Relaxed structures: AlGa2N3

One point defect at a time was put into AlGa2N3: N vacancy (next to 1 Al and 3 Ga); Ga vacancy; Al vacancy. The perfect cell has 30 atoms. Its lattice was held, and the atoms relaxed.

A neutral N vacancy (next to 1 Al and 3 Ga) in AlGa2N3 (Imm2), 30-atom cell, spin-polarized, relaxed in r2SCAN:
29
Lattice="4.7262 -4.7265 2.2257 4.7262 4.7265 -2.2257 0 6.302 4.4513" pbc="T T T"
N 4.752 3.154 -1.165
Ga 6.304 0.005 0.01
Ga 3.165 3.15 -0.016
Ga 6.309 3.193 0.013
N 6.271 -1.596 1.133
N 3.189 1.581 1.121
N 3.199 4.719 1.128
N 6.259 4.809 1.138
N 3.2 -1.545 1.166
N 6.263 1.601 1.151
Al 4.734 -1.577 2.227
Al 4.712 1.591 2.231
Ga 7.892 1.573 2.221
Ga 1.554 1.708 2.192
Ga 1.555 4.589 2.181
Al 4.721 4.732 2.235
Ga 7.885 4.74 2.221
Al 4.762 7.876 2.281
N 4.709 -3.169 3.251
N 4.701 0.011 3.257
N 4.691 3.157 3.301
N 1.548 6.219 3.336
N 4.733 6.299 3.292
N 7.961 3.149 3.371
N 7.929 6.272 3.398
Ga 6.291 3.115 4.444
Al 0.02 6.283 4.443
Ga 3.149 6.29 4.449
Ga 3.061 3.15 4.505

A neutral N vacancy (next to 1 Al and 3 Ga) in AlGa2N3 (Imm2), 30-atom cell, spin-polarized, relaxed in PBEsol:
29
Lattice="4.7292 -4.7306 2.2265 4.7292 4.7306 -2.2265 0 6.3075 4.453" pbc="T T T"
N 4.755 3.155 -1.165
Ga 6.308 0.007 0.009
Ga 3.166 3.151 -0.016
Ga 6.313 3.192 0.011
N 6.277 -1.597 1.131
N 3.186 1.584 1.125
N 3.195 4.718 1.133
N 6.264 4.809 1.136
N 3.2 -1.544 1.164
N 6.268 1.601 1.15
Al 4.739 -1.579 2.231
Al 4.715 1.592 2.235
Ga 7.893 1.572 2.225
Ga 1.551 1.7 2.198
Ga 1.553 4.598 2.193
Al 4.724 4.735 2.238
Ga 7.888 4.742 2.222
Al 4.774 7.884 2.265
N 4.709 -3.173 3.258
N 4.706 0.009 3.265
N 4.699 3.161 3.305
N 1.553 6.229 3.339
N 4.739 6.309 3.292
N 7.962 3.151 3.369
N 7.929 6.28 3.392
Ga 6.298 3.12 4.446
Al 0.019 6.288 4.444
Ga 3.068 3.157 4.497
Ga 3.154 6.3 4.451

A neutral Ga vacancy in AlGa2N3 (Imm2), 30-atom cell, spin-polarized, relaxed in r2SCAN:
29
Lattice="4.7262 -4.7265 2.2257 4.7262 4.7265 -2.2257 0 6.302 4.4513" pbc="T T T"
N 4.72 3.142 -1.169
Ga 3.176 -0.019 0.009
Ga 6.293 0.009 0.001
Al 9.425 -0.018 0.018
Ga 3.135 3.138 -0.003
Ga 6.293 3.155 -0.01
N 3.338 4.731 1.024
N 3.191 -1.585 1.141
N 6.263 -1.575 1.129
N 3.191 1.578 1.137
N 6.264 1.586 1.134
N 6.265 4.722 1.138
Al 4.74 -1.589 2.23
Ga 1.57 1.567 2.198
Al 4.738 1.595 2.228
Ga 7.867 1.596 2.219
Ga 7.898 4.734 2.235
Al 4.698 7.884 2.236
Al 4.736 4.735 2.251
N 4.586 0.004 3.184
N 4.724 -3.153 3.28
N 4.731 3.159 3.283
N 4.726 6.304 3.293
N 7.908 3.156 3.363
N 7.909 6.301 3.374
N 1.543 2.991 3.475
N 1.542 6.449 3.479
Ga 6.295 3.145 4.43
Ga 3.178 3.156 4.45

A neutral Al vacancy in AlGa2N3 (Imm2), 30-atom cell, spin-polarized, relaxed in r2SCAN:
29
Lattice="4.7262 -4.7265 2.2257 4.7262 4.7265 -2.2257 0 6.302 4.4513" pbc="T T T"
N 4.726 2.943 -1.033
Ga 3.16 0.009 0.016
Ga 6.293 0.009 0.016
Ga 3.136 3.155 0.001
Ga 6.317 3.155 0.001
N 3.191 -1.566 1.138
N 6.261 -1.566 1.138
N 3.184 4.715 1.137
N 6.269 4.715 1.137
N 3.188 1.574 1.151
N 6.265 1.574 1.151
Al 4.726 -1.55 2.205
Ga 1.587 1.555 2.232
Al 4.726 1.59 2.231
Ga 7.866 1.555 2.232
Ga 1.548 4.71 2.22
Al 4.726 4.722 2.22
Ga 7.904 4.71 2.22
Al 4.726 7.84 2.198
N 1.695 6.308 3.25
N 7.758 6.308 3.25
N 4.726 0.015 3.274
N 4.726 3.162 3.278
N 4.726 6.283 3.283
N 4.726 -2.959 3.418
N 1.545 3.152 3.361
N 7.908 3.152 3.361
Ga 3.174 3.178 4.445
Ga 6.279 3.178 4.445
